Relaxed structures: GeSi4

In GeSi4, every Ge atom was replaced by C or Sn. Each began in the structure of GeSi4, and the atoms and the lattice relaxed within its symmetry.

GeSi4 (C2/m), relaxed in r2SCAN (our DFT code):
{"group": "C2/m", "cell": {"a": 12.859, "b": 3.879, "c": 9.497, "beta": 119.51}, "sites": [["Ge", "4i", 0.1007, 0, 0.2757], ["Si", "4i", 0.0018, 0.5, 0.8775], ["Si", "4i", 0.0999, 0, 0.5283], ["Si", "4i", 0.1975, 0.5, 0.6763], ["Si", "4i", 0.2001, 0.5, 0.9263]]}

GeSi4 (C2/m), relaxed in PBEsol (our DFT code):
{"group": "C2/m", "cell": {"a": 12.839, "b": 3.873, "c": 9.481, "beta": 119.51}, "sites": [["Ge", "4i", 0.1008, 0, 0.2758], ["Si", "4i", 0.0019, 0.5, 0.8776], ["Si", "4i", 0.1, 0, 0.5285], ["Si", "4i", 0.1974, 0.5, 0.6764], ["Si", "4i", 0.2001, 0.5, 0.9265]]}

GeSi4 (C2/m), relaxed in LDA (VASP):
{"group": "C2/m", "cell": {"a": 12.797, "b": 3.86, "c": 9.45, "beta": 119.51}, "sites": [["Ge", "4i", 0.1008, 0, 0.2759], ["Si", "4i", 0.002, 0.5, 0.8778], ["Si", "4i", 0.1, 0, 0.5288], ["Si", "4i", 0.1972, 0.5, 0.6765], ["Si", "4i", 0.2002, 0.5, 0.9266]]}

CSi4 (C2/m), relaxed in r2SCAN (our DFT code):
{"group": "C2/m", "cell": {"a": 11.867, "b": 3.495, "c": 8.742, "beta": 119.99}, "sites": [["C", "4i", 0.0933, 0, 0.268], ["Si", "4i", 0.0143, 0.5, 0.1455], ["Si", "4i", 0.0999, 0, 0.4931], ["Si", "4i", 0.1973, 0.5, 0.9083], ["Si", "4i", 0.2262, 0.5, 0.6656]]}

CSi4 (C2/m), relaxed in PBEsol (our DFT code):
{"group": "C2/m", "cell": {"a": 11.876, "b": 3.462, "c": 8.733, "beta": 120.18}, "sites": [["C", "4i", 0.0921, 0, 0.2663], ["Si", "4i", 0.0147, 0.5, 0.1452], ["Si", "4i", 0.0983, 0, 0.4904], ["Si", "4i", 0.1962, 0.5, 0.9062], ["Si", "4i", 0.2278, 0.5, 0.6658]]}

CSi4 (C2/m), relaxed in LDA (CP2K):
{"group": "C2/m", "cell": {"a": 11.772, "b": 3.438, "c": 8.661, "beta": 120.12}, "sites": [["C", "4i", 0.0928, 0, 0.2672], ["Si", "4i", 0.0146, 0.5, 0.1452], ["Si", "4i", 0.0987, 0, 0.4913], ["Si", "4i", 0.1964, 0.5, 0.9069], ["Si", "4i", 0.2271, 0.5, 0.666]]}

SnSi4 (C2/m), relaxed in r2SCAN (our DFT code):
{"group": "C2/m", "cell": {"a": 13.287, "b": 3.996, "c": 9.819, "beta": 119.46}, "sites": [["Si", "4i", 0.009, 0.5, 0.8873], ["Si", "4i", 0.0991, 0, 0.5414], ["Si", "4i", 0.1882, 0.5, 0.683], ["Si", "4i", 0.2007, 0.5, 0.932], ["Sn", "4i", 0.1043, 0, 0.2804]]}

SnSi4 (C2/m), relaxed in PBEsol (our DFT code):
{"group": "C2/m", "cell": {"a": 13.249, "b": 3.986, "c": 9.791, "beta": 119.46}, "sites": [["Si", "4i", 0.009, 0.5, 0.8872], ["Si", "4i", 0.0993, 0, 0.5418], ["Si", "4i", 0.1881, 0.5, 0.6833], ["Si", "4i", 0.2008, 0.5, 0.9324], ["Sn", "4i", 0.1046, 0, 0.2809]]}

SnSi4 (C2/m), relaxed in LDA (VASP):
{"group": "C2/m", "cell": {"a": 13.206, "b": 3.973, "c": 9.76, "beta": 119.46}, "sites": [["Si", "4i", 0.0092, 0.5, 0.8875], ["Si", "4i", 0.0993, 0, 0.5421], ["Si", "4i", 0.1879, 0.5, 0.6834], ["Si", "4i", 0.2009, 0.5, 0.9325], ["Sn", "4i", 0.1046, 0, 0.2811]]}

SnSi4 (C2/m), held on the lattice of GeSi4, relaxed in r2SCAN (our DFT code):
{"group": "C2/m", "cell": {"a": 12.857, "b": 3.882, "c": 9.494, "beta": 119.53}, "sites": [["Si", "4i", 0.009, 0.5, 0.8869], ["Si", "4i", 0.0998, 0, 0.543], ["Si", "4i", 0.1878, 0.5, 0.6835], ["Si", "4i", 0.2012, 0.5, 0.9332], ["Sn", "4i", 0.1054, 0, 0.2823]]}

SnSi4 (C2/m), held on the lattice of GeSi4, relaxed in PBEsol (our DFT code):
{"group": "C2/m", "cell": {"a": 12.836, "b": 3.877, "c": 9.478, "beta": 119.54}, "sites": [["Si", "4i", 0.0089, 0.5, 0.8867], ["Si", "4i", 0.1, 0, 0.5435], ["Si", "4i", 0.1876, 0.5, 0.6839], ["Si", "4i", 0.2013, 0.5, 0.9338], ["Sn", "4i", 0.1059, 0, 0.2831]]}

SnSi4 (C2/m), held on the lattice of GeSi4, relaxed in LDA (CP2K):
{"group": "C2/m", "cell": {"a": 12.72, "b": 3.842, "c": 9.392, "beta": 119.54}, "sites": [["Si", "4i", 0.0084, 0.5, 0.886], ["Si", "4i", 0.0999, 0, 0.542], ["Si", "4i", 0.1885, 0.5, 0.6832], ["Si", "4i", 0.2012, 0.5, 0.933], ["Sn", "4i", 0.105, 0, 0.2817]]}
